Relaxed structures: HfZrO

In HfZrO, one Zr atom in 8 was replaced by Ti, V or Nb. All runs used one cell of 24 atoms, in which the atoms and the lattice relaxed.

HfZrO (P21/c), relaxed in r2SCAN:
{"group": "P2_1/c", "cell": {"a": 5.557, "b": 5.156, "c": 6.52, "beta": 90.38}, "sites": [["Hf", "4e", 0.0812, 0.74, 0.8754], ["O", "4e", 0.2436, 0.5015, 0.6199], ["Zr", "4e", 0.417, 0.2456, 0.3732]]}

HfZrO (P21/c), relaxed in PBEsol:
{"group": "P2_1/c", "cell": {"a": 5.525, "b": 5.124, "c": 6.446, "beta": 90.46}, "sites": [["Hf", "4e", 0.082, 0.7419, 0.8756], ["O", "4e", 0.2448, 0.5009, 0.6233], ["Zr", "4e", 0.4162, 0.2496, 0.3725]]}

HfZrO (P21/c), relaxed in HSE06:
{"group": "P2_1/c", "cell": {"a": 5.541, "b": 5.149, "c": 6.522, "beta": 90.36}, "sites": [["Hf", "4e", 0.0805, 0.7389, 0.8759], ["O", "4e", 0.2458, 0.5005, 0.6182], ["Zr", "4e", 0.4181, 0.244, 0.3735]]}

Ti substituting for Zr in HfZrO (P21/c), 1 in 8, relaxed in r2SCAN:
24
Lattice="-5.5186 -5.1242 0.0052 5.536 -5.1432 0.0099 -0.0361 -5.1432 6.4972" pbc="T T T"
Hf -0.425 -8.932 0.824
Zr 3.221 -6.462 0.841
O -4.156 -5.105 0.813
O 1.351 -5.141 0.779
Hf -0.461 -3.801 0.832
Zr -2.306 -6.417 0.852
Zr -3.223 -9.003 2.431
Ti 2.294 -9.01 2.433
Hf 0.464 -6.384 2.446
Hf 0.466 -11.481 2.462
O -1.339 -7.713 2.478
O 4.134 -7.746 2.477
O -4.2 -7.693 4.033
O 1.359 -7.733 3.996
Hf -0.486 -3.911 4.039
Hf -0.442 -9.04 4.065
Zr -2.328 -6.384 4.062
Zr 3.201 -6.41 4.073
Hf 0.416 -11.616 5.698
O -1.372 -10.259 5.731
O 4.156 -10.276 5.729
Zr -3.248 -8.956 5.696
Zr 2.281 -8.974 5.661
Hf 0.417 -6.482 5.697

Ti substituting for Zr in HfZrO (P21/c), 1 in 8, relaxed in PBEsol:
24
Lattice="-5.4875 -5.0909 0.013 5.5082 -5.1135 0.0088 -0.0394 -5.1159 6.4283" pbc="T T T"
Hf -0.424 -8.888 0.82
Zr 3.212 -6.404 0.836
O -4.119 -5.062 0.841
O 1.351 -5.108 0.792
Hf -0.461 -3.787 0.822
Zr -2.287 -6.357 0.856
Hf 0.467 -11.422 2.444
Zr -3.211 -8.927 2.408
Ti 2.279 -8.929 2.403
O -1.338 -7.664 2.436
O 4.103 -7.701 2.429
Hf 0.468 -6.357 2.424
Hf -0.448 -8.978 4.024
O -4.173 -7.653 4.02
O 1.356 -7.693 3.974
Zr -2.311 -6.369 4.028
Zr 3.188 -6.397 4.035
Hf -0.492 -3.881 3.996
Hf 0.417 -11.539 5.643
O 4.127 -10.221 5.648
Zr -3.237 -8.923 5.636
Zr 2.262 -8.945 5.595
Hf 0.419 -6.435 5.639
O -1.373 -10.202 5.652

Ti substituting for Zr in HfZrO (P21/c), 1 in 8, relaxed in HSE06:
24
Lattice="-5.5017 -5.1194 -0.0003 5.5169 -5.1361 0.0103 -0.0335 -5.134 6.4986" pbc="T T T"
Hf -0.422 -8.915 0.817
Zr 3.203 -6.463 0.839
Zr -2.304 -6.418 0.845
O -4.137 -5.1 0.792
O 1.357 -5.13 0.766
Hf -0.458 -3.791 0.828
Zr -3.207 -9.003 2.43
Ti 2.293 -9.016 2.437
Hf 0.46 -6.371 2.447
Hf 0.46 -11.462 2.458
O -1.349 -7.697 2.487
O 4.105 -7.731 2.489
O -4.171 -7.686 4.017
O 1.37 -7.724 3.985
Hf -0.479 -3.908 4.037
Hf -0.435 -9.031 4.06
Zr -2.325 -6.362 4.057
Zr 3.188 -6.388 4.072
Hf 0.414 -11.604 5.696
O 4.131 -10.264 5.74
O -1.376 -10.248 5.741
Zr -3.231 -8.936 5.695
Zr 2.28 -8.95 5.666
Hf 0.413 -6.477 5.7

V substituting for Zr in HfZrO (P21/c), 1 in 8, relaxed in r2SCAN:
24
Lattice="-5.5009 -5.1167 0.0141 5.5253 -5.1433 0.0068 -0.0394 -5.1432 6.4745" pbc="T T T"
Hf -0.414 -8.926 0.823
Zr 3.215 -6.462 0.849
O -4.123 -5.084 0.842
O 1.351 -5.138 0.779
Hf -0.468 -3.804 0.844
Zr -2.289 -6.399 0.869
Zr -3.211 -8.985 2.427
V 2.253 -8.994 2.397
Hf 0.479 -6.39 2.443
Hf 0.491 -11.462 2.465
O -1.32 -7.711 2.471
O 4.122 -7.746 2.461
O -4.195 -7.693 4.029
O 1.369 -7.743 3.97
Hf -0.5 -3.911 4.01
Hf -0.43 -9.035 4.059
Zr -2.318 -6.393 4.055
Zr 3.197 -6.413 4.053
Zr 2.27 -8.98 5.628
Hf 0.412 -11.611 5.686
O 4.139 -10.275 5.697
O -1.372 -10.249 5.718
Zr -3.25 -8.955 5.684
Hf 0.411 -6.479 5.684

V substituting for Zr in HfZrO (P21/c), 1 in 8, relaxed in PBEsol:
24
Lattice="-5.4611 -5.0854 0.0181 5.4905 -5.1174 0.0109 -0.0366 -5.1196 6.4113" pbc="T T T"
Hf -0.407 -8.885 0.822
Zr 3.198 -6.413 0.841
O 1.348 -5.107 0.791
Hf -0.465 -3.791 0.834
Zr -2.27 -6.347 0.871
O -4.08 -5.04 0.866
Zr -3.187 -8.922 2.407
V 2.254 -8.925 2.382
O -1.317 -7.667 2.435
O 4.078 -7.712 2.422
Hf 0.482 -6.365 2.423
Hf 0.489 -11.41 2.45
O 1.37 -7.709 3.948
Hf -0.427 -8.98 4.02
O -4.156 -7.656 4.011
Zr -2.299 -6.372 4.018
Zr 3.179 -6.399 4.02
Hf -0.498 -3.884 3.973
Hf 0.417 -11.545 5.635
O -1.362 -10.199 5.646
O 4.114 -10.227 5.632
Zr 2.259 -8.952 5.574
Zr -3.224 -8.921 5.63
Hf 0.417 -6.44 5.63

V substituting for Zr in HfZrO (P21/c), 1 in 8, relaxed in HSE06:
24
Lattice="-5.488 -5.1126 0.0149 5.5127 -5.1396 0.0002 -0.0435 -5.1356 6.4653" pbc="T T T"
Hf -0.409 -8.916 0.814
Zr 3.202 -6.468 0.85
O -4.106 -5.086 0.833
O 1.364 -5.132 0.769
Hf -0.465 -3.797 0.836
Zr -2.282 -6.404 0.863
Zr -3.2 -8.978 2.422
V 2.236 -8.983 2.376
Hf 0.475 -6.378 2.442
Hf 0.497 -11.445 2.46
O -1.328 -7.695 2.475
O 4.118 -7.724 2.464
Hf -0.431 -9.028 4.048
O -4.18 -7.69 4.013
O 1.376 -7.734 3.958
Zr 3.185 -6.4 4.042
Hf -0.507 -3.909 3.996
Zr -2.317 -6.391 4.056
Zr 2.263 -8.964 5.614
Hf 0.406 -11.602 5.679
O 4.106 -10.271 5.689
O -1.386 -10.242 5.717
Zr -3.246 -8.945 5.67
Hf 0.406 -6.472 5.678

Nb substituting for Zr in HfZrO (P21/c), 1 in 8, relaxed in r2SCAN:
24
Lattice="-5.5301 -5.1418 0.0033 5.5371 -5.1495 -0.0005 -0.0462 -5.1474 6.4909" pbc="T T T"
Hf -0.441 -8.952 0.809
Zr 3.219 -6.464 0.834
Zr -2.304 -6.436 0.841
O 1.349 -5.155 0.782
O -4.17 -5.135 0.803
Hf -0.467 -3.82 0.828
Hf 0.456 -11.512 2.446
Zr -3.235 -9.018 2.423
Nb 2.272 -9.02 2.406
Hf 0.456 -6.399 2.439
O -1.35 -7.725 2.467
O 4.159 -7.736 2.461
O -4.217 -7.712 4.027
O 1.338 -7.727 4.017
Hf -0.492 -3.912 4.036
Hf -0.457 -9.06 4.059
Zr -2.338 -6.405 4.061
Zr 3.2 -6.415 4.063
Hf 0.405 -11.632 5.687
O -1.391 -10.28 5.719
O 4.139 -10.288 5.699
Zr -3.272 -8.982 5.677
Zr 2.265 -8.992 5.655
Hf 0.405 -6.485 5.687

Nb substituting for Zr in HfZrO (P21/c), 1 in 8, relaxed in PBEsol:
24
Lattice="-5.4898 -5.1138 0.0058 5.4994 -5.1242 0.0019 -0.0447 -5.1238 6.4245" pbc="T T T"
Hf -0.436 -8.915 0.805
Zr -2.286 -6.388 0.839
Zr 3.199 -6.417 0.826
O -4.131 -5.103 0.817
O 1.344 -5.125 0.793
Hf -0.466 -3.808 0.82
Hf 0.455 -11.463 2.426
Zr -3.211 -8.959 2.4
Nb 2.262 -8.959 2.387
O -1.346 -7.686 2.428
O 4.122 -7.697 2.42
Hf 0.455 -6.373 2.416
Hf -0.455 -9.007 4.018
O -4.18 -7.677 4.006
O 1.335 -7.692 3.993
Zr -2.319 -6.387 4.021
Zr 3.179 -6.399 4.025
Hf -0.49 -3.886 3.996
Hf 0.407 -11.567 5.632
O -1.383 -10.232 5.643
O 4.11 -10.241 5.63
Zr 2.252 -8.964 5.597
Zr -3.247 -8.95 5.621
Hf 0.407 -6.446 5.629

Nb substituting for Zr in HfZrO (P21/c), 1 in 8, relaxed in HSE06:
24
Lattice="-5.5194 -5.1358 0.0025 5.5257 -5.1427 -0.001 -0.0464 -5.1402 6.4848" pbc="T T T"
Hf -0.44 -8.939 0.804
Zr 3.21 -6.459 0.834
Zr -2.3 -6.431 0.839
O -4.148 -5.125 0.8
O 1.358 -5.145 0.775
Hf -0.466 -3.813 0.824
Hf 0.454 -11.497 2.445
Zr -3.227 -9.009 2.42
Nb 2.267 -9.011 2.397
Hf 0.456 -6.391 2.44
O -1.361 -7.71 2.471
O 4.134 -7.722 2.466
O -4.197 -7.705 4.016
O 1.352 -7.723 4.004
Hf -0.491 -3.909 4.028
Hf -0.455 -9.049 4.051
Zr -2.336 -6.395 4.058
Zr 3.192 -6.402 4.059
Zr 2.262 -8.975 5.649
Hf 0.402 -11.618 5.684
O -1.401 -10.271 5.72
O 4.115 -10.28 5.697
Zr -3.265 -8.968 5.671
Hf 0.403 -6.477 5.685
